Relaxed structures: Cs2Cd2Cl3Br3

Biaxial strain was applied to Cs2Cd2Cl3Br3 in the (10-10) plane. Positive strain is tensile. The atoms and the rest of the lattice relaxed, so that the only stress is the imposed one.

Cs2Cd2Cl3Br3 (P-6m2), +1% biaxial strain in the (10-10) plane, relaxed in PBE (GPAW):
{"group": "Amm2", "cell": {"a": 6.829, "b": 7.817, "c": 13.325}, "sites": [["Br", "2b", 0.5, 0, 0.8347], ["Br", "4e", 0.5, 0.2454, 0.0827], ["Cd", "4c", 0.2458, 0, 0], ["Cl", "2a", 0, 0, 0.1561], ["Cl", "4d", 0, 0.2312, 0.9218], ["Cs", "2a", 0, 0, 0.6664], ["Cs", "2b", 0.5, 0, 0.3338]]}

Cs2Cd2Cl3Br3 (P-6m2), +2% biaxial strain in the (10-10) plane, relaxed in PBE (GPAW):
{"group": "Amm2", "cell": {"a": 6.897, "b": 7.895, "c": 13.246}, "sites": [["Br", "2b", 0.5, 0, 0.8347], ["Br", "4e", 0.5, 0.2428, 0.0827], ["Cd", "4c", 0.2456, 0, 0], ["Cl", "2a", 0, 0, 0.1561], ["Cl", "4d", 0, 0.2284, 0.9217], ["Cs", "2a", 0, 0, 0.6663], ["Cs", "2b", 0.5, 0, 0.3342]]}

Cs2Cd2Cl3Br3 (P-6m2), +3% biaxial strain in the (10-10) plane, relaxed in PBE (GPAW):
{"group": "Amm2", "cell": {"a": 6.965, "b": 7.972, "c": 13.171}, "sites": [["Br", "2b", 0.5, 0, 0.1653], ["Br", "4e", 0.5, 0.2401, 0.9173], ["Cd", "4c", 0.2454, 0, 0], ["Cl", "2a", 0, 0, 0.8439], ["Cl", "4d", 0, 0.2256, 0.0785], ["Cs", "2a", 0, 0, 0.3337], ["Cs", "2b", 0.5, 0, 0.6653]]}

Cs2Cd2Cl3Br3 (P-6m2), +3% biaxial strain in the (10-10) plane, other dimensions held, relaxed in PBE (GPAW):
{"group": "Amm2", "cell": {"a": 6.965, "b": 7.972, "c": 13.406}, "sites": [["Br", "2b", 0.5, 0, 0.1633], ["Br", "4e", 0.5, 0.2399, 0.9184], ["Cd", "4c", 0.2454, 0, 0], ["Cl", "2a", 0, 0, 0.8463], ["Cl", "4d", 0, 0.2253, 0.0774], ["Cs", "2a", 0, 0, 0.3326], ["Cs", "2b", 0.5, 0, 0.6661]]}
